Orthorhombic Au12In3Sb from first principles

This crystal was derived from Ag3Sn (Pmmn) by replacing 25% of the Sn by Sb in an ordered pattern, then replacing Ag by Au, then replacing Sn by In.

We optimised the atoms and lattice with plane-wave r2SCAN in VASP, keeping the symmetry. For comparison we relaxed it with PBEsol (VASP).

Computing times, on virtual CPUs of a shared Intel Xeon server
Method | k-points | One run
r2SCAN (VASP) | 5×5×5 | not given
r2SCAN (GPAW) | 5×5×5 | 25 min on 8 CPUs
PBEsol (VASP) | 5×5×5 | not given
One run is the wall time to compute the 16-atom cell from scratch, at fixed geometry with those k-points, plus any analysis of its bands, orbitals and charges, which differs between methods.

The density of states is a broadened average over interpolated bands, and can be 20% or more from the value at the Fermi level itself.

{"space_group": "Fmm2 (No. 42)", "abc_angstrom": [9.495, 12.336, 10.233], "angles": [90, 90, 90], "sites": [["Au", "8c", 0, 0.2534, 0.1702], ["Au", "8d", 0.2625, 0, 0.3339], ["Au", "8c", 0, 0.3656, 0.4202], ["Au", "8c", 0, 0.1215, 0.4151], ["Au", "16e", 0.2536, 0.1257, 0.0818], ["Sb", "4a", 0, 0, 0.1615], ["In", "4a", 0, 0, 0.6634], ["In", "8b", 0.25, 0.25, 0.3344]]}

Property | Method and value
Formation energy (eV/atom) | r2SCAN gives −0.088, PBEsol gives −0.100
Volume per atom (Å³) | r2SCAN gives 18.73, PBEsol gives 18.15
Density of states within 0.4 eV of E_F (states/eV per atom) | r2SCAN gives 0.28, PBEsol gives 0.30

It has no band gap in r2SCAN. The machine-learned potential SevenNet-l3i5 has no result, as it relaxes the crystal to another structure.